Relaxed structures: In2GaSb3

In In2GaSb3, one Ga atom in 8 (site 1 of 2) was replaced by B or Hg. All runs used one cell of 48 atoms, in which the atoms and the lattice relaxed.

In2GaSb3 (P3m1), relaxed in r2SCAN+SOC:
{"group": "P3m1", "cell": {"a": 4.524, "c": 22.423}, "sites": [["Ga", "1b", "1/3", "2/3", 0.3402], ["Ga", "1b", "1/3", "2/3", 0.6683], ["In", "1a", 0, 0, 0.1754], ["In", "1a", 0, 0, 0.5035], ["In", "1a", 0, 0, 0.8316], ["In", "1b", "1/3", "2/3", 0.0035], ["Sb", "1a", 0, 0, 0.049], ["Sb", "1a", 0, 0, 0.3767], ["Sb", "1a", 0, 0, 0.7048], ["Sb", "1b", "1/3", "2/3", 0.2209], ["Sb", "1b", "1/3", "2/3", 0.5491], ["Sb", "1b", "1/3", "2/3", 0.8772]]}

B substituting for Ga (site 1 of 2) in In2GaSb3 (P3m1), 1 in 8, relaxed in r2SCAN:
{"group": "P3m1", "cell": {"a": 9.0, "c": 22.321}, "sites": [["B", "1a", 0, 0, 0.6607], ["Ga", "1a", 0, 0, 0.33], ["Ga", "3d", 0.0029, 0.5014, 0.6598], ["Ga", "3d", 0.5004, 0.0008, 0.3342], ["In", "1a", 0, 0, 0.9979], ["In", "1b", "1/3", "2/3", 0.1689], ["In", "1b", "1/3", "2/3", 0.4963], ["In", "1b", "1/3", "2/3", 0.8246], ["In", "3d", 0.326, 0.163, 0.5002], ["In", "3d", 0.3267, 0.1634, 0.8213], ["In", "3d", 0.3358, 0.1679, 0.1684], ["In", "3d", 0.5009, 0.0019, 0.9945], ["Sb", "1a", 0, 0, 0.124], ["Sb", "1a", 0, 0, 0.4487], ["Sb", "1a", 0, 0, 0.7661], ["Sb", "1b", "1/3", "2/3", 0.2968], ["Sb", "1b", "1/3", "2/3", 0.6229], ["Sb", "1b", "1/3", "2/3", 0.9507], ["Sb", "3d", 0.0003, 0.5001, 0.779], ["Sb", "3d", 0.0005, 0.5002, 0.1214], ["Sb", "3d", 0.3027, 0.1513, 0.6276], ["Sb", "3d", 0.3296, 0.1648, 0.9484], ["Sb", "3d", 0.335, 0.1675, 0.2956], ["Sb", "3d", 0.5019, 0.0038, 0.4539]]}

B substituting for Ga (site 1 of 2) in In2GaSb3 (P3m1), 1 in 8, relaxed in PBEsol:
{"group": "P3m1", "cell": {"a": 8.955, "c": 22.176}, "sites": [["B", "1a", 0, 0, 0.6601], ["Ga", "1a", 0, 0, 0.3286], ["Ga", "3d", 0.0026, 0.5013, 0.6591], ["Ga", "3d", 0.5004, 0.0007, 0.3339], ["In", "1a", 0, 0, 0.9987], ["In", "1b", "1/3", "2/3", 0.1694], ["In", "1b", "1/3", "2/3", 0.4959], ["In", "1b", "1/3", "2/3", 0.8247], ["In", "3d", 0.3249, 0.1624, 0.5006], ["In", "3d", 0.3262, 0.1631, 0.8209], ["In", "3d", 0.3366, 0.1683, 0.1689], ["In", "3d", 0.5013, 0.0025, 0.9944], ["Sb", "1a", 0, 0, 0.1248], ["Sb", "1a", 0, 0, 0.4479], ["Sb", "1a", 0, 0, 0.7654], ["Sb", "1b", "1/3", "2/3", 0.2973], ["Sb", "1b", "1/3", "2/3", 0.6228], ["Sb", "1b", "1/3", "2/3", 0.9509], ["Sb", "3d", 0.0004, 0.5002, 0.7788], ["Sb", "3d", 0.0007, 0.5003, 0.1213], ["Sb", "3d", 0.3004, 0.1502, 0.6282], ["Sb", "3d", 0.3287, 0.1644, 0.9482], ["Sb", "3d", 0.3355, 0.1678, 0.2961], ["Sb", "3d", 0.5023, 0.0046, 0.4541]]}

B substituting for Ga (site 1 of 2) in In2GaSb3 (P3m1), 1 in 8, relaxed in r2SCAN+SOC:
{"group": "P3m1", "cell": {"a": 8.998, "c": 22.317}, "sites": [["B", "1a", 0, 0, 0.6606], ["Ga", "1a", 0, 0, 0.33], ["Ga", "3d", 0.0028, 0.5014, 0.6598], ["Ga", "3d", 0.5004, 0.0008, 0.3341], ["In", "1a", 0, 0, 0.9979], ["In", "1b", "1/3", "2/3", 0.1689], ["In", "1b", "1/3", "2/3", 0.4963], ["In", "1b", "1/3", "2/3", 0.8247], ["In", "3d", 0.3261, 0.163, 0.5002], ["In", "3d", 0.3266, 0.1633, 0.8213], ["In", "3d", 0.3358, 0.1679, 0.1685], ["In", "3d", 0.501, 0.0019, 0.9945], ["Sb", "1a", 0, 0, 0.1241], ["Sb", "1a", 0, 0, 0.4487], ["Sb", "1a", 0, 0, 0.7661], ["Sb", "1b", "1/3", "2/3", 0.2967], ["Sb", "1b", "1/3", "2/3", 0.623], ["Sb", "1b", "1/3", "2/3", 0.9507], ["Sb", "3d", 0.0003, 0.5001, 0.779], ["Sb", "3d", 0.0005, 0.5002, 0.1214], ["Sb", "3d", 0.3026, 0.1513, 0.6276], ["Sb", "3d", 0.3296, 0.1648, 0.9484], ["Sb", "3d", 0.335, 0.1675, 0.2956], ["Sb", "3d", 0.5019, 0.0037, 0.4539]]}

Hg substituting for Ga (site 1 of 2) in In2GaSb3 (P3m1), 1 in 8, relaxed in r2SCAN:
{"group": "P3m1", "cell": {"a": 9.064, "c": 22.458}, "sites": [["Ga", "1a", 0, 0, 0.333], ["Ga", "3d", 0.0004, 0.5002, 0.3308], ["Ga", "3d", 0.5022, 0.0043, 0.6587], ["Hg", "1a", 0, 0, 0.6591], ["In", "1a", 0, 0, 0.9958], ["In", "1b", "1/3", "2/3", 0.1686], ["In", "1b", "1/3", "2/3", 0.4972], ["In", "1b", "1/3", "2/3", 0.8233], ["In", "3d", 0.0016, 0.5008, 0.9975], ["In", "3d", 0.3322, 0.1661, 0.1687], ["In", "3d", 0.3335, 0.1667, 0.8262], ["In", "3d", 0.3373, 0.1686, 0.4961], ["Sb", "1a", 0, 0, 0.1222], ["Sb", "1a", 0, 0, 0.4521], ["Sb", "1a", 0, 0, 0.7831], ["Sb", "1b", "1/3", "2/3", 0.2949], ["Sb", "1b", "1/3", "2/3", 0.624], ["Sb", "1b", "1/3", "2/3", 0.9503], ["Sb", "3d", 0, 0.5, 0.1235], ["Sb", "3d", 0.0015, 0.5008, 0.4495], ["Sb", "3d", 0.3325, 0.1663, 0.2953], ["Sb", "3d", 0.3356, 0.1678, 0.9523], ["Sb", "3d", 0.3413, 0.1707, 0.6217], ["Sb", "3d", 0.5008, 0.0016, 0.7784]]}

Hg substituting for Ga (site 1 of 2) in In2GaSb3 (P3m1), 1 in 8, relaxed in PBEsol:
{"group": "P3m1", "cell": {"a": 9.013, "c": 22.344}, "sites": [["Ga", "1a", 0, 0, 0.3331], ["Ga", "3d", 0.0004, 0.5002, 0.3305], ["Ga", "3d", 0.5021, 0.0042, 0.6585], ["Hg", "1a", 0, 0, 0.6586], ["In", "1a", 0, 0, 0.9958], ["In", "1b", "1/3", "2/3", 0.1686], ["In", "1b", "1/3", "2/3", 0.4975], ["In", "1b", "1/3", "2/3", 0.8233], ["In", "3d", 0.0018, 0.5009, 0.9977], ["In", "3d", 0.3319, 0.166, 0.1688], ["In", "3d", 0.3333, 0.1666, 0.8263], ["In", "3d", 0.3376, 0.1688, 0.4962], ["Sb", "1a", 0, 0, 0.1221], ["Sb", "1a", 0, 0, 0.4524], ["Sb", "1a", 0, 0, 0.7824], ["Sb", "1b", "1/3", "2/3", 0.2948], ["Sb", "1b", "1/3", "2/3", 0.6242], ["Sb", "1b", "1/3", "2/3", 0.9503], ["Sb", "3d", 0.0018, 0.5009, 0.4494], ["Sb", "3d", 0.3324, 0.1662, 0.2954], ["Sb", "3d", 0.3358, 0.1679, 0.9523], ["Sb", "3d", 0.3404, 0.1702, 0.6217], ["Sb", "3d", 0.5001, 0.0001, 0.1236], ["Sb", "3d", 0.5009, 0.0018, 0.7784]]}

Hg substituting for Ga (site 1 of 2) in In2GaSb3 (P3m1), 1 in 8, relaxed in r2SCAN+SOC:
{"group": "P3m1", "cell": {"a": 9.057, "c": 22.484}, "sites": [["Ga", "1a", 0, 0, 0.3331], ["Ga", "3d", 0.0004, 0.5002, 0.331], ["Ga", "3d", 0.5022, 0.0045, 0.6585], ["Hg", "1a", 0, 0, 0.6586], ["In", "1a", 0, 0, 0.9959], ["In", "1b", "1/3", "2/3", 0.1688], ["In", "1b", "1/3", "2/3", 0.4974], ["In", "1b", "1/3", "2/3", 0.823], ["In", "3d", 0.0014, 0.5007, 0.9975], ["In", "3d", 0.3322, 0.1661, 0.1689], ["In", "3d", 0.3331, 0.1665, 0.8258], ["In", "3d", 0.3369, 0.1685, 0.4965], ["Sb", "1a", 0, 0, 0.1222], ["Sb", "1a", 0, 0, 0.4521], ["Sb", "1a", 0, 0, 0.7826], ["Sb", "1b", "1/3", "2/3", 0.2949], ["Sb", "1b", "1/3", "2/3", 0.624], ["Sb", "1b", "1/3", "2/3", 0.9502], ["Sb", "3d", 0.0014, 0.5007, 0.4496], ["Sb", "3d", 0.3326, 0.1663, 0.2954], ["Sb", "3d", 0.3354, 0.1677, 0.9521], ["Sb", "3d", 0.3405, 0.1702, 0.622], ["Sb", "3d", 0.5, 0, 0.1234], ["Sb", "3d", 0.5008, 0.0017, 0.7784]]}
